Crystal record: Ni8MgMn3Sn4 (Pm-3m)

This crystal was derived from Ni2MnIn (Fm-3m) by replacing In by Sn, then replacing 25% of the Mn by Mg in an ordered pattern.

VASP relaxed the cell in PBE, with PBE PAW potentials (Mg, Mn_pv, Ni, Sn_d), a 500 eV cutoff, Gaussian smearing of 0.1 eV. A copy was also relaxed with the machine-learned potential SevenNet-0.

Computing times, on virtual CPUs of a shared server
Method | k-points | One run
PBE (VASP) | 5×5×5 | 3.5 min on 6 CPUs
SevenNet-0 | n/a | under 1 s on 1 CPU
One run is the wall time to compute the 16-atom cell from scratch, at fixed geometry with those k-points, plus any analysis of its bands, orbitals and charges, which differs between methods.

The density of states is a broadened average over interpolated bands, and can be 20% or more from the value at the Fermi level itself. The formation energy's elemental references include antiferromagnetic fcc Mn. Bulk Ni8MgMn3Sn4 was computed with parallel spins. At its relaxed geometry under PBE, one antiparallel start ends about 90 meV per magnetic atom higher, and no other order was tried.

The crystal is cubic, Pm-3m (No. 221), with a = 6.086 Å. Its sites are Mg 1b (1/2, 1/2, 1/2); Mn 3d (0, 0, 1/2); Ni 8g (0.245, 0.245, 0.245); Sn 1a (0, 0, 0), 3c (0, 1/2, 1/2).

At 0 K, SevenNet-0 finds it unstable, with imaginary vibration at the zone centre (down to 36i cm⁻¹).

Method | Formation energy (eV/atom) | Spin moment per atom (μB) | Volume per atom (Å³) | Density of states within 0.4 eV of E_F (states/eV per atom)
PBE | −0.204 | 0.75 | 14.09 | 0.61
SevenNet-0 | −0.218 | n/a | 14.04 | n/a

It has no band gap in PBE, and the states at the Fermi level are mainly Ni d and Mn d.